Relaxed structures: RhTeS2

Biaxial strain was applied to RhTeS2 in the (001) plane. Positive strain is tensile. Indices refer to the conventional cell of the ordered crystal (C2/m). On the hexagonal axes of the simpler crystal in which S and Te aren't told apart, (001) is of the type {0001}. The atoms and the rest of the lattice relaxed, so that the only stress is the imposed one.

RhTeS2 (C2/m), relaxed in LDA (VASP):
{"group": "C2/m", "cell": {"a": 6.149, "b": 3.486, "c": 7.673, "beta": 100.67}, "sites": [["Rh", "2a", 0, 0, 0], ["S", "4i", 0.1327, 0.5, 0.8463], ["Te", "2d", 0, 0.5, 0.5]]}

RhTeS2 (C2/m), +0.8% biaxial strain in the (001) plane, relaxed in r2SCAN (our DFT code):
{"group": "C2/m", "cell": {"a": 6.241, "b": 3.595, "c": 7.903, "beta": 104.76}, "sites": [["Rh", "2a", 0, 0, 0], ["S", "4i", 0.1176, 0.5, 0.8472], ["Te", "2d", 0, 0.5, 0.5]]}

RhTeS2 (C2/m), +0.8% biaxial strain in the (001) plane, relaxed in PBEsol (our DFT code):
{"group": "C2/m", "cell": {"a": 6.186, "b": 3.564, "c": 7.825, "beta": 104.69}, "sites": [["Rh", "2a", 0, 0, 0], ["S", "4i", 0.1183, 0.5, 0.8487], ["Te", "2d", 0, 0.5, 0.5]]}

RhTeS2 (C2/m), +0.8% biaxial strain in the (001) plane, relaxed in N12 (VASP):
{"group": "C2/m", "cell": {"a": 6.188, "b": 3.57, "c": 7.779, "beta": 105.11}, "sites": [["Rh", "2a", 0, 0, 0], ["S", "4i", 0.1171, 0.5, 0.8485], ["Te", "2d", 0, 0.5, 0.5]]}

RhTeS2 (C2/m), +0.8% biaxial strain in the (001) plane, relaxed in r2SCAN+SOC (our DFT code):
{"group": "C2/m", "cell": {"a": 6.244, "b": 3.598, "c": 7.921, "beta": 104.84}, "sites": [["Rh", "2a", 0, 0, 0], ["S", "4i", 0.1173, 0.5, 0.8477], ["Te", "2d", 0, 0.5, 0.5]]}

RhTeS2 (C2/m), +0.8% biaxial strain in the (001) plane, relaxed in HSE06 (our DFT code):
{"group": "C2/m", "cell": {"a": 6.232, "b": 3.575, "c": 7.869, "beta": 105.14}, "sites": [["Rh", "2a", 0, 0, 0], ["S", "4i", 0.1173, 0.5, 0.8483], ["Te", "2d", 0, 0.5, 0.5]]}

RhTeS2 (C2/m), +0.8% biaxial strain in the (001) plane, relaxed in HISS (our DFT code):
{"group": "C2/m", "cell": {"a": 6.207, "b": 3.562, "c": 7.86, "beta": 105.08}, "sites": [["Rh", "2a", 0, 0, 0], ["S", "4i", 0.1169, 0.5, 0.8472], ["Te", "2d", 0, 0.5, 0.5]]}

RhTeS2 (C2/m), +1.6% biaxial strain in the (001) plane, relaxed in r2SCAN (our DFT code):
{"group": "C2/m", "cell": {"a": 6.291, "b": 3.623, "c": 7.882, "beta": 104.99}, "sites": [["Rh", "2a", 0, 0, 0], ["S", "4i", 0.1177, 0.5, 0.8485], ["Te", "2d", 0, 0.5, 0.5]]}

RhTeS2 (C2/m), +1.6% biaxial strain in the (001) plane, relaxed in PBEsol (our DFT code):
{"group": "C2/m", "cell": {"a": 6.235, "b": 3.592, "c": 7.805, "beta": 105.07}, "sites": [["Rh", "2a", 0, 0, 0], ["S", "4i", 0.1181, 0.5, 0.8501], ["Te", "2d", 0, 0.5, 0.5]]}

RhTeS2 (C2/m), +1.6% biaxial strain in the (001) plane, relaxed in N12 (VASP):
{"group": "C2/m", "cell": {"a": 6.237, "b": 3.598, "c": 7.753, "beta": 105.28}, "sites": [["Rh", "2a", 0, 0, 0], ["S", "4i", 0.1175, 0.5, 0.8499], ["Te", "2d", 0, 0.5, 0.5]]}

RhTeS2 (C2/m), +1.6% biaxial strain in the (001) plane, relaxed in r2SCAN+SOC (our DFT code):
{"group": "C2/m", "cell": {"a": 6.293, "b": 3.627, "c": 7.898, "beta": 105.05}, "sites": [["Rh", "2a", 0, 0, 0], ["S", "4i", 0.1176, 0.5, 0.8489], ["Te", "2d", 0, 0.5, 0.5]]}

RhTeS2 (C2/m), +1.6% biaxial strain in the (001) plane, relaxed in HSE06 (our DFT code):
{"group": "C2/m", "cell": {"a": 6.282, "b": 3.604, "c": 7.845, "beta": 105.26}, "sites": [["Rh", "2a", 0, 0, 0], ["S", "4i", 0.1179, 0.5, 0.8496], ["Te", "2d", 0, 0.5, 0.5]]}

RhTeS2 (C2/m), +1.6% biaxial strain in the (001) plane, relaxed in HISS (our DFT code):
{"group": "C2/m", "cell": {"a": 6.256, "b": 3.59, "c": 7.837, "beta": 105.21}, "sites": [["Rh", "2a", 0, 0, 0], ["S", "4i", 0.1174, 0.5, 0.8484], ["Te", "2d", 0, 0.5, 0.5]]}

RhTeS2 (C2/m), +2.4% biaxial strain in the (001) plane, relaxed in r2SCAN (our DFT code):
{"group": "C2/m", "cell": {"a": 6.34, "b": 3.652, "c": 7.859, "beta": 105.18}, "sites": [["Rh", "2a", 0, 0, 0], ["S", "4i", 0.118, 0.5, 0.8497], ["Te", "2d", 0, 0.5, 0.5]]}

RhTeS2 (C2/m), +2.4% biaxial strain in the (001) plane, relaxed in PBEsol (our DFT code):
{"group": "C2/m", "cell": {"a": 6.284, "b": 3.62, "c": 7.781, "beta": 105.33}, "sites": [["Rh", "2a", 0, 0, 0], ["S", "4i", 0.1183, 0.5, 0.8515], ["Te", "2d", 0, 0.5, 0.5]]}

RhTeS2 (C2/m), +2.4% biaxial strain in the (001) plane, relaxed in N12 (VASP):
{"group": "C2/m", "cell": {"a": 6.286, "b": 3.627, "c": 7.727, "beta": 105.43}, "sites": [["Rh", "2a", 0, 0, 0], ["S", "4i", 0.118, 0.5, 0.8512], ["Te", "2d", 0, 0.5, 0.5]]}

RhTeS2 (C2/m), +2.4% biaxial strain in the (001) plane, relaxed in LDA (VASP):
{"group": "C2/m", "cell": {"a": 6.255, "b": 3.598, "c": 7.744, "beta": 105.21}, "sites": [["Rh", "2a", 0, 0, 0], ["S", "4i", 0.1188, 0.5, 0.8516], ["Te", "2d", 0, 0.5, 0.5]]}

RhTeS2 (C2/m), +2.4% biaxial strain in the (001) plane, relaxed in r2SCAN+SOC (our DFT code):
{"group": "C2/m", "cell": {"a": 6.343, "b": 3.655, "c": 7.875, "beta": 105.23}, "sites": [["Rh", "2a", 0, 0, 0], ["S", "4i", 0.1179, 0.5, 0.8501], ["Te", "2d", 0, 0.5, 0.5]]}

RhTeS2 (C2/m), +2.4% biaxial strain in the (001) plane, relaxed in HSE06 (our DFT code):
{"group": "C2/m", "cell": {"a": 6.331, "b": 3.632, "c": 7.819, "beta": 105.33}, "sites": [["Rh", "2a", 0, 0, 0], ["S", "4i", 0.1186, 0.5, 0.8509], ["Te", "2d", 0, 0.5, 0.5]]}

RhTeS2 (C2/m), +2.4% biaxial strain in the (001) plane, relaxed in HISS (our DFT code):
{"group": "C2/m", "cell": {"a": 6.305, "b": 3.619, "c": 7.816, "beta": 105.37}, "sites": [["Rh", "2a", 0, 0, 0], ["S", "4i", 0.1178, 0.5, 0.8496], ["Te", "2d", 0, 0.5, 0.5]]}

RhTeS2 (C2/m), +2.4% biaxial strain in the (001) plane, other dimensions held, relaxed in r2SCAN (our DFT code):
{"group": "C2/m", "cell": {"a": 6.34, "b": 3.652, "c": 7.937, "beta": 104.88}, "sites": [["Rh", "2a", 0, 0, 0], ["S", "4i", 0.1184, 0.5, 0.8497], ["Te", "2d", 0, 0.5, 0.5]]}

RhTeS2 (C2/m), +2.4% biaxial strain in the (001) plane, other dimensions held, relaxed in PBEsol (our DFT code):
{"group": "C2/m", "cell": {"a": 6.284, "b": 3.62, "c": 7.861, "beta": 104.76}, "sites": [["Rh", "2a", 0, 0, 0], ["S", "4i", 0.1194, 0.5, 0.8515], ["Te", "2d", 0, 0.5, 0.5]]}

RhTeS2 (C2/m), +2.4% biaxial strain in the (001) plane, other dimensions held, relaxed in N12 (VASP):
{"group": "C2/m", "cell": {"a": 6.286, "b": 3.627, "c": 7.823, "beta": 105.4}, "sites": [["Rh", "2a", 0, 0, 0], ["S", "4i", 0.1175, 0.5, 0.8512], ["Te", "2d", 0, 0.5, 0.5]]}

RhTeS2 (C2/m), +2.4% biaxial strain in the (001) plane, other dimensions held, relaxed in r2SCAN+SOC (our DFT code):
{"group": "C2/m", "cell": {"a": 6.343, "b": 3.655, "c": 7.954, "beta": 104.89}, "sites": [["Rh", "2a", 0, 0, 0], ["S", "4i", 0.1184, 0.5, 0.8502], ["Te", "2d", 0, 0.5, 0.5]]}

RhTeS2 (C2/m), +2.4% biaxial strain in the (001) plane, other dimensions held, relaxed in HSE06 (our DFT code):
{"group": "C2/m", "cell": {"a": 6.331, "b": 3.632, "c": 7.902, "beta": 105.32}, "sites": [["Rh", "2a", 0, 0, 0], ["S", "4i", 0.1181, 0.5, 0.8508], ["Te", "2d", 0, 0.5, 0.5]]}

RhTeS2 (C2/m), +2.4% biaxial strain in the (001) plane, other dimensions held, relaxed in HISS (our DFT code):
{"group": "C2/m", "cell": {"a": 6.305, "b": 3.619, "c": 7.895, "beta": 105.28}, "sites": [["Rh", "2a", 0, 0, 0], ["S", "4i", 0.1176, 0.5, 0.8495], ["Te", "2d", 0, 0.5, 0.5]]}
